Relaxed structures: La4NiO8

In La4NiO8, every Ni atom was replaced by Pd or Pt. Each began in the structure of La4NiO8, and the atoms and the lattice relaxed within its symmetry.

La4NiO8 (Cmmm), unstable to distortion according to a learned potential, relaxed in HSE06:
{"group": "Cmmm", "cell": {"a": 5.288, "b": 12.689, "c": 5.301}, "sites": [["La", "4i", 0, 0.3681, 0], ["La", "4j", 0, 0.1334, 0.5], ["Ni", "2a", 0, 0, 0], ["O", "4i", 0, 0.1555, 0], ["O", "4j", 0, 0.3117, 0.5], ["O", "8o", 0.2474, 0, 0.2361]]}

La4NiO8 (Cmmm), unstable to distortion according to a learned potential, relaxed in PBEsol:
{"group": "Cmmm", "cell": {"a": 5.263, "b": 12.593, "c": 5.257}, "sites": [["La", "4i", 0, 0.3669, 0], ["La", "4j", 0, 0.1334, 0.5], ["Ni", "2a", 0, 0, 0], ["O", "4i", 0, 0.1582, 0], ["O", "4j", 0, 0.3131, 0.5], ["O", "8o", 0.2493, 0.5, 0.2393]]}

La4NiO8 (Cmmm), unstable to distortion according to a learned potential, relaxed in r2SCAN+rVV10:
{"group": "Cmmm", "cell": {"a": 5.286, "b": 12.674, "c": 5.288}, "sites": [["La", "4i", 0, 0.367, 0], ["La", "4j", 0, 0.1335, 0.5], ["Ni", "2a", 0, 0, 0], ["O", "4i", 0, 0.1572, 0], ["O", "4j", 0, 0.313, 0.5], ["O", "8o", 0.2489, 0, 0.2381]]}

La4PdO8 (Cmmm), unstable to distortion according to a learned potential, relaxed in HSE06:
{"group": "Cmmm", "cell": {"a": 5.444, "b": 12.643, "c": 5.374}, "sites": [["La", "4i", 0, 0.3675, 0], ["La", "4j", 0, 0.1341, 0.5], ["O", "4i", 0, 0.1621, 0], ["O", "4j", 0, 0.3084, 0.5], ["O", "8o", 0.24, 0.5, 0.2448], ["Pd", "2a", 0, 0, 0]]}

La4PdO8 (Cmmm), unstable to distortion according to a learned potential, relaxed in PBEsol:
{"group": "Cmmm", "cell": {"a": 5.413, "b": 12.578, "c": 5.321}, "sites": [["La", "4i", 0, 0.3666, 0], ["La", "4j", 0, 0.1341, 0.5], ["O", "4i", 0, 0.1639, 0], ["O", "4j", 0, 0.3097, 0.5], ["O", "8o", 0.2367, 0.5, 0.2483], ["Pd", "2a", 0, 0, 0]]}

La4PdO8 (Cmmm), unstable to distortion according to a learned potential, relaxed in r2SCAN+rVV10:
{"group": "Cmmm", "cell": {"a": 5.431, "b": 12.664, "c": 5.352}, "sites": [["La", "4i", 0, 0.3668, 0], ["La", "4j", 0, 0.1343, 0.5], ["O", "4i", 0, 0.1635, 0], ["O", "4j", 0, 0.3097, 0.5], ["O", "8o", 0.2378, 0.5, 0.2479], ["Pd", "2a", 0, 0, 0]]}

La4PtO8 (Cmmm), unstable to distortion according to a learned potential, relaxed in HSE06:
{"group": "Cmmm", "cell": {"a": 5.508, "b": 12.617, "c": 5.385}, "sites": [["La", "4i", 0, 0.3676, 0], ["La", "4j", 0, 0.1341, 0.5], ["O", "4i", 0, 0.1627, 0], ["O", "4j", 0, 0.3072, 0.5], ["O", "8o", 0.2372, 0.5, 0.2452], ["Pt", "2a", 0, 0, 0]]}

La4PtO8 (Cmmm), unstable to distortion according to a learned potential, relaxed in PBEsol:
{"group": "Cmmm", "cell": {"a": 5.476, "b": 12.556, "c": 5.332}, "sites": [["La", "4i", 0, 0.3667, 0], ["La", "4j", 0, 0.134, 0.5], ["O", "4i", 0, 0.164, 0], ["O", "4j", 0, 0.3085, 0.5], ["O", "8o", 0.2341, 0.5, 0.2483], ["Pt", "2a", 0, 0, 0]]}

La4PtO8 (Cmmm), unstable to distortion according to a learned potential, relaxed in r2SCAN+rVV10:
{"group": "Cmmm", "cell": {"a": 5.49, "b": 12.639, "c": 5.363}, "sites": [["La", "4i", 0, 0.3669, 0], ["La", "4j", 0, 0.1342, 0.5], ["O", "4i", 0, 0.1635, 0], ["O", "4j", 0, 0.3086, 0.5], ["O", "8o", 0.2352, 0.5, 0.248], ["Pt", "2a", 0, 0, 0]]}

La4PtO8 (Cmmm), held on the lattice of La4NiO8, relaxed in HSE06:
{"group": "Cmmm", "cell": {"a": 5.287, "b": 12.69, "c": 5.301}, "sites": [["La", "4i", 0, 0.3675, 0], ["La", "4j", 0, 0.1341, 0.5], ["O", "4i", 0, 0.1615, 0], ["O", "4j", 0, 0.3091, 0.5], ["O", "8o", 0.2336, 0.5, 0.2518], ["Pt", "2a", 0, 0, 0]]}

La4PtO8 (Cmmm), held on the lattice of La4NiO8, relaxed in PBEsol:
{"group": "Cmmm", "cell": {"a": 5.264, "b": 12.593, "c": 5.257}, "sites": [["La", "4i", 0, 0.3664, 0], ["La", "4j", 0, 0.1342, 0.5], ["O", "4i", 0, 0.1633, 0], ["O", "4j", 0, 0.3105, 0.5], ["O", "8o", 0.2308, 0.5, 0.2546], ["Pt", "2a", 0, 0, 0]]}

La4PtO8 (Cmmm), held on the lattice of La4NiO8, relaxed in r2SCAN+rVV10:
{"group": "Cmmm", "cell": {"a": 5.287, "b": 12.674, "c": 5.288}, "sites": [["La", "4i", 0, 0.3666, 0], ["La", "4j", 0, 0.1342, 0.5], ["O", "4i", 0, 0.1629, 0], ["O", "4j", 0, 0.3103, 0.5], ["O", "8o", 0.2321, 0.5, 0.2539], ["Pt", "2a", 0, 0, 0]]}
